Relaxed structures: SnGeN2

Biaxial strain was applied to SnGeN2 in the (010) plane. Positive strain is tensile. Indices refer to the conventional cell of the ordered crystal (Ima2). The atoms and the rest of the lattice relaxed, so that the only stress is the imposed one.

SnGeN2 (Ima2), -3% biaxial strain in the (010) plane, relaxed in PBE (VASP):
{"group": "Ima2", "cell": {"a": 5.537, "b": 7.958, "c": 4.999}, "sites": [["Ge", "4b", 0.25, 0.1323, 0.2526], ["N", "4a", 0, 0, 0.4047], ["N", "4b", 0.25, 0.147, 0.888], ["Sn", "4b", 0.25, 0.6194, 0.2048]]}

SnGeN2 (Ima2), -1.5% biaxial strain in the (010) plane, relaxed in PBE (VASP):
{"group": "Ima2", "cell": {"a": 5.622, "b": 7.883, "c": 5.077}, "sites": [["Ge", "4b", 0.25, 0.6321, 0.2524], ["N", "4a", 0, 0, 0.9042], ["N", "4b", 0.25, 0.6464, 0.8915], ["Sn", "4b", 0.25, 0.1189, 0.2019]]}

SnGeN2 (Ima2), +1.5% biaxial strain in the (010) plane, relaxed in PBE (VASP):
{"group": "Ima2", "cell": {"a": 5.794, "b": 7.744, "c": 5.231}, "sites": [["Ge", "4b", 0.25, 0.6318, 0.2477], ["N", "4a", 0, 0, 0.5971], ["N", "4b", 0.25, 0.6454, 0.6019], ["Sn", "4b", 0.25, 0.1179, 0.3033]]}

SnGeN2 (Ima2), +3% biaxial strain in the (010) plane, relaxed in PBE (VASP):
{"group": "Ima2", "cell": {"a": 5.879, "b": 7.679, "c": 5.309}, "sites": [["Ge", "4b", 0.25, 0.6316, 0.2477], ["N", "4a", 0, 0, 0.598], ["N", "4b", 0.25, 0.6449, 0.5988], ["Sn", "4b", 0.25, 0.1173, 0.3055]]}

SnGeN2 (Ima2), +3% biaxial strain in the (010) plane, other dimensions held, relaxed in PBE (VASP):
{"group": "Ima2", "cell": {"a": 5.879, "b": 7.811, "c": 5.309}, "sites": [["Ge", "4b", 0.25, 0.6323, 0.2473], ["N", "4a", 0, 0, 0.5987], ["N", "4b", 0.25, 0.6471, 0.5986], ["Sn", "4b", 0.25, 0.1142, 0.3054]]}
